Relaxed structures: Ca3GeS

The crystal structure of Ca3GeS was changed from Imma to Pnma or Pm-3m. The composition was held, and the atoms and the lattice relaxed within each structure's symmetry.

Ca3GeS (Pnma), relaxed in PBEsol (our DFT code):
{"group": "Pnma", "cell": {"a": 7.619, "b": 10.135, "c": 6.964}, "sites": [["Ca", "4c", 0.0536, 0.25, 0.6305], ["Ca", "8d", 0.1862, 0.0658, 0.1797], ["Ge", "4c", 0.0845, 0.75, 0.9733], ["S", "4b", 0, 0, 0.5]]}

Ca3GeS (Pnma), relaxed in LDA (CP2K):
{"group": "Pnma", "cell": {"a": 7.58, "b": 10.08, "c": 6.924}, "sites": [["Ca", "4c", 0.0543, 0.25, 0.6323], ["Ca", "8d", 0.1857, 0.0665, 0.1788], ["Ge", "4c", 0.0854, 0.75, 0.973], ["S", "4b", 0, 0, 0.5]]}

Ca3GeS (Pm-3m), unstable to distortion according to a learned potential, relaxed in r2SCAN (our DFT code):
{"group": "Pm-3m", "cell": {"a": 5.232}, "sites": [["Ca", "3c", 0, 0.5, 0.5], ["Ge", "1a", 0, 0, 0], ["S", "1b", 0.5, 0.5, 0.5]]}

Ca3GeS (Pm-3m), unstable to distortion according to a learned potential, relaxed in PBEsol (our DFT code):
{"group": "Pm-3m", "cell": {"a": 5.184}, "sites": [["Ca", "3c", 0, 0.5, 0.5], ["Ge", "1a", 0, 0, 0], ["S", "1b", 0.5, 0.5, 0.5]]}

Ca3GeS (Pm-3m), unstable to distortion according to a learned potential, relaxed in LDA (CP2K):
{"group": "Pm-3m", "cell": {"a": 5.157}, "sites": [["Ca", "3c", 0, 0.5, 0.5], ["Ge", "1a", 0, 0, 0], ["S", "1b", 0.5, 0.5, 0.5]]}
